Computed properties of SrPtSn2 (Cmcm)

SrPtSn2 was built from SrAuSn2 (Cmcm) by replacing Au by Pt.

VASP relaxed the cell in r2SCAN, with PBE PAW potentials (Sr_sv, Sn_d, Pt), a 450 eV cutoff, Gaussian smearing of 0.1 eV. A copy was also relaxed with PBEsol (VASP) and the machine-learned potential PET-MAD-S 1.6.

Computing times, on virtual CPUs of a shared AMD EPYC server
Method | k-points | One run
r2SCAN (VASP) | 9×9×9 | 3.4 min on 16 CPUs
PBEsol (VASP) | 9×9×9 | 2.9 min on 4 CPUs
MS-PBEl (VASP) | 9×9×9 | 11 min on 6 CPUs
PET-MAD-S 1.6 | n/a | under 1 s on 1 CPU
One run is the wall time to compute the 8-atom cell from scratch, at fixed geometry with those k-points, plus any analysis of its bands, orbitals and charges, which differs between methods.

The density of states is a broadened average over interpolated bands, and can be 20% or more from the value at the Fermi level itself.

The crystal is orthorhombic (Cmcm). Its primitive cell in extended XYZ format, in Å:
8
Lattice="4.6939 0 0 0 0 4.6234 2.3469 -9.7017 0" pbc="T T T"
Sr 2.347 -7.558 3.468
Sr 4.694 -2.143 1.156
Sn 2.347 -0.838 3.468
Sn 4.694 -8.864 1.156
Sn 4.694 -4.848 3.468
Sn 2.347 -4.853 1.156
Pt 2.347 -3.471 3.468
Pt 4.694 -6.231 1.156

Method | Formation energy (eV/atom) | Volume per atom (Å³) | Bulk modulus (GPa) | Density of states at E_F (states/eV per atom)
r2SCAN | −0.810 | 26.32 | n/a | 0.41
PBEsol | −0.766 | 25.73 | n/a | 0.44
PET-MAD-S 1.6 | −0.810 | 26.37 | 62 | n/a

It has no band gap in r2SCAN, and the states at the Fermi level are mainly Sn p and Pt d.

At 0 K, PET-MAD-S 1.6 finds no imaginary vibration in a supercell of 32 atoms.